Relaxed structures: SnGeO3

Sheets with different numbers of (0001) layers were taken from layered SnGeO3, stacked as in the bulk. Indices refer to the conventional cell of the ordered crystal (R-3). Each sheet stands free in vacuum, and its atoms and in-plane lattice relaxed.

SnGeO3 (R-3), relaxed in r2SCAN+rVV10:
{"group": "R-3", "cell": {"a": 4.924, "c": 20.861}, "sites": [["Ge", "6c", 0, 0, 0.3332], ["O", "18f", 0.0005, 0.6367, 0.0499], ["Sn", "6c", 0, 0, 0.1055]]}

A sheet of SnGeO3 (R-3), 1 layer, relaxed in r2SCAN+rVV10:
10
Lattice="4.9191 0 0 -2.4595 4.2601 0 0 0 17.3843" pbc="T T F"
Sn 0 0 6.487
O 1.788 0 7.65
O -0.894 1.548 7.65
O 1.566 2.712 7.65
Ge 2.46 1.42 8.692
Ge 0 2.84 8.692
O 3.131 0 9.734
O 0.894 1.548 9.734
O -1.566 2.712 9.734
Sn 0 0 10.897

A sheet of SnGeO3 (R-3), 1 layer, relaxed in rVV10:
10
Lattice="5.0456 0 0 -2.5228 4.3696 0 0 0 17.3843" pbc="T T F"
Sn 0 0 6.469
O 1.849 0 7.623
O -0.924 1.601 7.623
O 1.598 2.768 7.623
Ge 2.523 1.457 8.692
Ge 0 2.913 8.692
O 3.197 0 9.761
O 0.925 1.601 9.761
O -1.598 2.768 9.761
Sn 0 0 10.915

A sheet of SnGeO3 (R-3), 2 layers, relaxed in r2SCAN+rVV10:
20
Lattice="4.9212 0 0 -2.4606 4.2619 0 0 0 24.3933" pbc="T T F"
Sn 0 0 6.506
O -0.894 1.549 7.667
O 1.566 2.713 7.667
O -0.672 4.261 7.667
Ge 2.461 1.421 8.708
Ge 0 2.841 8.711
O 3.132 0.002 9.751
O 0.896 1.548 9.751
O 3.354 2.712 9.751
Sn 0 0 10.911
Sn 0 2.841 13.482
O 1.568 0.129 14.643
O 4.025 1.293 14.643
O 1.789 2.84 14.643
Ge 0 0 15.683
Ge 2.461 1.421 15.685
O 3.356 0.128 16.726
O 0.894 1.292 16.726
O 3.132 2.842 16.726
Sn 0 2.841 17.888

A sheet of SnGeO3 (R-3), 2 layers, relaxed in rVV10:
20
Lattice="5.0484 0 0 -2.5242 4.3721 0 0 0 24.3933" pbc="T T F"
Sn 0 0 6.515
O 1.85 0 7.667
O -0.925 1.603 7.667
O 1.599 2.77 7.667
Ge 2.524 1.457 8.735
Ge 0 2.915 8.736
O 3.198 0.001 9.803
O 0.926 1.602 9.803
O 3.448 2.769 9.803
Sn 0 0 10.958
Sn 0 2.915 13.435
O 1.6 0.146 14.59
O 4.122 1.313 14.59
O 1.85 2.913 14.59
Ge 0 0 15.658
Ge 2.524 1.457 15.658
O 3.45 0.145 16.727
O 0.925 1.312 16.727
O 3.198 2.915 16.727
Sn 0 2.915 17.878
